Relaxed structures: Hf8Al2C3N3

In Hf8Al2C3N3, every Hf atom was replaced by Ti, Zr or Nb. Each began in the structure of Hf8Al2C3N3, and the atoms and the lattice relaxed within its symmetry.

Ti8Al2C3N3 (P-3m1), held on the lattice of Hf8Al2C3N3, relaxed in PBE (GPAW):
{"group": "P-3m1", "cell": {"a": 3.252, "c": 24.906}, "sites": [["Al", "2d", "1/3", "2/3", 0.2523], ["C", "1b", 0, 0, 0.5], ["C", "2d", "1/3", "2/3", 0.8968], ["N", "1a", 0, 0, 0], ["N", "2d", "1/3", "2/3", 0.6052], ["Ti", "2c", 0, 0, 0.1447], ["Ti", "2c", 0, 0, 0.355], ["Ti", "2d", "1/3", "2/3", 0.0476], ["Ti", "2d", "1/3", "2/3", 0.4525]]}
